Tetragonal Hf5Hg4Al from first principles

This crystal was derived from Sc5Zn4Al (P4/mmm) by replacing Sc by Hf, then replacing Zn by Hg.

Structure relaxed by r2SCAN in our DFT code. Relaxed separately: the hybrid HSE06 (our DFT code), PBEsol (GPAW) and r2SCAN+SOC (our DFT code).

Computing times, on virtual CPUs of a shared AMD EPYC server
Method | k-points | One run
r2SCAN (our DFT code) | 10×10×2 | 96 s on 1 CPU
r2SCAN (VASP) | 10×10×2 | not given
PBEsol (GPAW) | 10×10×2 | not given
MS-B86bl (VASP) | 10×10×2 | not given
r2SCAN+SOC (our DFT code) | 10×10×2 | 65 s on 4 CPUs
HSE06 (our DFT code) | 10×10×2 | 65 s on 12 CPUs
HSE12s+SOC (our DFT code) | 10×10×2 | 4.3 min on 16 CPUs
One run is the wall time to compute the 10-atom cell from scratch, at fixed geometry with those k-points, plus any analysis of its bands, orbitals and charges, which differs between methods.

The cell's proportions changed by 28% as it relaxed. HSE06 tends to make a metal's bands too wide and its moments too large, so a GGA is often nearer to measurement. The density of states is a broadened average over interpolated bands, and can be 20% or more from the value at the Fermi level itself.

data_Hf5Hg4Al
_symmetry_space_group_name_H-M 'P4/mmm'
_symmetry_Int_Tables_number 123
_cell_length_a 3.072
_cell_length_b 3.072
_cell_length_c 21.331
_cell_angle_alpha 90
_cell_angle_beta 90
_cell_angle_gamma 90
loop_
_atom_site_label
_atom_site_fract_x
_atom_site_fract_y
_atom_site_fract_z
Al1 0.5 0.5 0.5
Hf1 0 0 0
Hf2 0 0 0.2031
Hf3 0 0 0.4079
Hg1 0.5 0.5 0.1012
Hg2 0.5 0.5 0.3035

Formation energy (eV/atom): r2SCAN gives −0.148, HSE06 gives −0.149, PBEsol gives −0.214, r2SCAN+SOC gives −0.212
Volume per atom (Å³): r2SCAN gives 20.13, HSE06 gives 20.34, PBEsol gives 19.78, r2SCAN+SOC gives 19.97
Density of states at E_F (states/eV per atom): r2SCAN gives 0.77, HSE06 gives 0.68, PBEsol gives 0.82, r2SCAN+SOC gives 0.78

It has no band gap in r2SCAN, and the states at the Fermi level are mainly Hf d. It has none in HSE06 or HSE12s+SOC either. Local-orbital LDA in the program SIESTA has no result, as it relaxes the parent to another structure. The machine-learned potential PET-MAD-S 1.6 has no result, as it relaxes the parent to another structure.